Computed properties of YSc4Al3N8 (Pm)

This crystal was built from YSc4In3N8 (Pm; itself made from ScN by substitution) by replacing In by Al.

PBEsol: plane-wave DFT (VASP), gave the structure
HSE06: hybrid DFT (VASP), at the PBEsol geometry
SevenNet-l3i5: machine-learned potential, relaxed for itself
r2SCAN+rVV10: meta-GGA DFT (VASP), at the PBEsol geometry

Computing times, on virtual CPUs of a shared server
Method | k-points | One run
PBEsol (VASP) | 5×8×2 | 5.3 min on 2 CPUs
r2SCAN+rVV10 (VASP) | 5×8×2 | 7.7 min on 8 CPUs
HSE06 (VASP) | 3×4×1 | 13 min on 6 CPUs
SevenNet-l3i5 | n/a | 1.1 s on 1 CPU
One run is the wall time to compute the 16-atom cell from scratch, at fixed geometry with those k-points, plus any analysis of its bands, orbitals and charges, which differs between methods.

The crystal is monoclinic (Pm). Its primitive cell in extended XYZ format, in Å:
16
Lattice="5.3951 0 -0.0015 0 3.0996 0 -1.6907 0 10.1304" pbc="T T T"
N 1.918 0 1.176
N -0.03 0 3.713
N 3.648 0 6.465
N 1.905 0 8.879
N 4.401 1.55 1.273
N 2.832 1.55 3.618
N 0.949 1.55 6.431
N -0.841 1.55 8.911
Sc 3.643 0 10.116
Sc 0.088 0 7.703
Sc 0.931 1.55 2.427
Sc -0.827 1.55 5.098
Y 1.884 0 5.032
Al 3.635 0 2.486
Al 2.717 1.55 0.058
Al 2.784 1.55 7.646

Y has 6 N at 2.27 to 2.32 Å; Sc has 6 N at 2.13 to 2.31 Å; Al has 6 N at 2.07 to 2.26 Å.

Property | Method and value
Band gap (eV) | PBEsol gives 0.37, HSE06 gives 1.54, r2SCAN+rVV10 gives 0.84
Formation energy (eV/atom) | PBEsol gives −1.649, SevenNet-l3i5 gives −1.508
Volume per atom (Å³) | PBEsol gives 10.59, SevenNet-l3i5 gives 10.91
Harmonic-mean electron mass (m_e) | PBEsol gives 0.280
Harmonic-mean hole mass (m_e) | PBEsol gives 0.40

In PBEsol the gap is direct; the valence edge is mainly N p; the conduction edge is mainly Sc d and Y d.

At 0 K, SevenNet-l3i5 finds it unstable, with imaginary vibration at the zone centre (down to 97i cm⁻¹).